Relaxed structures: Pd2SnP

In Pd2SnP, one P atom in 8 was replaced by S or As. All runs used one cell of 32 atoms, in which the atoms and the lattice relaxed.

Pd2SnP (Pnma), relaxed in r2SCAN:
{"group": "Pnma", "cell": {"a": 13.8, "b": 3.739, "c": 5.513}, "sites": [["P", "4c", 0.0408, 0.75, 0.2912], ["Pd", "4c", 0.08, 0.25, 0.0149], ["Pd", "4c", 0.1222, 0.25, 0.5078], ["Sn", "4c", 0.2044, 0.75, 0.8019]]}

Pd2SnP (Pnma), relaxed in PBEsol:
{"group": "Pnma", "cell": {"a": 13.838, "b": 3.695, "c": 5.44}, "sites": [["P", "4c", 0.0403, 0.75, 0.2967], ["Pd", "4c", 0.0783, 0.25, 0.0163], ["Pd", "4c", 0.1222, 0.25, 0.5087], ["Sn", "4c", 0.2042, 0.75, 0.8095]]}

S substituting for P in Pd2SnP (Pnma), 1 in 8, relaxed in r2SCAN:
32
Lattice="-0.0105 3.7629 5.5255 -0.0105 -3.7629 5.5255 13.7257 0 -0.0276" pbc="T T T"
P 0.562 -0.942 1.592
Sn 4.031 0.941 1.634
Pd 8.011 0.941 2.626
Pd 12.051 -0.942 2.686
Pd 5.703 -0.998 2.817
Pd 1.665 0.941 2.797
Sn 9.688 -0.946 3.877
P 13.152 0.941 3.888
P 6.279 -2.822 4.355
Sn 2.797 -0.954 4.401
S 6.3 0.941 4.35
Sn 2.797 2.835 4.401
Pd 12.603 -0.94 5.41
Pd 12.603 2.821 5.41
Pd 8.518 -2.822 5.465
Pd 8.549 0.941 5.49
Pd 1.096 -2.822 5.601
Pd 5.175 -1.002 5.586
Pd 1.105 0.941 5.586
Pd 5.175 2.883 5.586
Sn 10.908 -2.822 6.614
Sn 10.925 0.941 6.606
P 7.427 -0.944 6.72
P 7.427 2.825 6.72
P 0.551 -0.939 7.118
Sn 4.026 0.941 7.142
Pd 12.041 -0.939 8.212
Pd 7.942 0.941 8.207
Pd 5.693 -0.884 8.343
Pd 1.648 0.941 8.317
Sn 9.678 -0.936 9.403
P 13.148 0.941 9.415

S substituting for P in Pd2SnP (Pnma), 1 in 8, relaxed in PBEsol:
32
Lattice="-0.009 3.7171 5.4469 -0.009 -3.7171 5.4469 13.7799 0 -0.0233" pbc="T T T"
P 0.558 -0.931 1.603
Sn 4.059 0.929 1.672
Pd 12.095 -0.929 2.647
Pd 7.983 0.929 2.599
Pd 5.769 -0.972 2.793
Pd 1.673 0.929 2.761
Sn 9.715 -0.93 3.77
P 13.212 0.929 3.803
P 6.319 -2.788 4.325
S 6.33 0.929 4.332
Sn 2.803 -0.94 4.389
Sn 2.803 2.798 4.389
Pd 12.685 -0.925 5.328
Pd 12.685 2.784 5.328
Pd 8.557 -2.788 5.391
Pd 8.58 0.929 5.405
Pd 1.072 -2.788 5.529
Pd 5.195 -0.99 5.509
Pd 1.082 0.929 5.517
Pd 5.195 2.848 5.509
Sn 10.967 -2.788 6.464
Sn 10.971 0.929 6.47
P 7.45 -0.934 6.583
P 7.45 2.793 6.583
P 0.549 -0.928 7.05
Sn 4.053 0.929 7.088
Pd 12.086 -0.93 8.093
Pd 7.958 0.929 8.082
Pd 5.76 -0.887 8.24
Pd 1.662 0.929 8.204
Sn 9.706 -0.929 9.217
P 13.206 0.929 9.253

As substituting for P in Pd2SnP (Pnma), 1 in 8, relaxed in r2SCAN:
32
Lattice="-0.0005 3.7485 5.5228 -0.0005 -3.7485 5.5228 13.8294 0 -0.0013" pbc="T T T"
P 0.564 -0.934 1.609
Sn 4.107 0.937 1.788
Pd 8.062 0.937 2.63
Pd 12.151 -0.925 2.723
Pd 5.796 -1.042 2.812
Pd 1.679 0.937 2.816
Sn 9.754 -0.925 3.852
P 13.266 0.937 3.927
P 6.39 -2.811 4.369
Sn 2.807 -0.96 4.432
As 6.309 0.937 4.387
Sn 2.807 2.835 4.432
Pd 12.724 -0.929 5.445
Pd 12.724 2.804 5.445
Pd 8.62 -2.811 5.453
Pd 8.657 0.937 5.489
Pd 1.077 -2.811 5.615
Pd 5.189 -1.058 5.576
Pd 1.118 0.937 5.607
Pd 5.189 2.932 5.576
Sn 11.005 -2.811 6.615
Sn 11.019 0.937 6.645
P 7.483 -0.933 6.666
P 7.483 2.807 6.666
P 0.563 -0.941 7.132
Sn 4.029 0.937 7.083
Pd 12.15 -0.95 8.245
Pd 8.057 0.937 8.197
Pd 5.795 -0.832 8.335
Pd 1.673 0.937 8.326
Sn 9.753 -0.949 9.375
P 13.253 0.937 9.443

As substituting for P in Pd2SnP (Pnma), 1 in 8, relaxed in PBEsol:
32
Lattice="-0.0005 3.7029 5.4507 -0.0005 -3.7029 5.4507 13.8696 0 -0.0012" pbc="T T T"
P 0.558 -0.923 1.619
Sn 4.121 0.926 1.816
Pd 8.043 0.926 2.593
Pd 12.185 -0.912 2.683
Pd 5.835 -1.037 2.782
Pd 1.683 0.926 2.783
Sn 9.778 -0.908 3.759
P 13.314 0.926 3.845
P 6.43 -2.777 4.339
Sn 2.814 -0.951 4.414
As 6.322 0.926 4.368
Sn 2.814 2.802 4.414
Pd 8.65 -2.777 5.381
Pd 12.786 -0.915 5.366
Pd 8.68 0.926 5.412
Pd 12.786 2.766 5.366
Pd 1.059 -2.777 5.549
Pd 5.204 -1.064 5.508
Pd 1.1 0.926 5.54
Pd 5.204 2.916 5.508
Sn 11.048 -2.777 6.48
P 7.498 -0.923 6.549
Sn 11.052 0.926 6.519
P 7.498 2.774 6.549
Sn 4.042 0.926 7.021
P 0.558 -0.928 7.069
Pd 12.185 -0.94 8.134
Pd 8.068 0.926 8.082
Pd 5.835 -0.814 8.233
Pd 1.678 0.926 8.221
Sn 9.778 -0.943 9.21
P 13.296 0.926 9.291
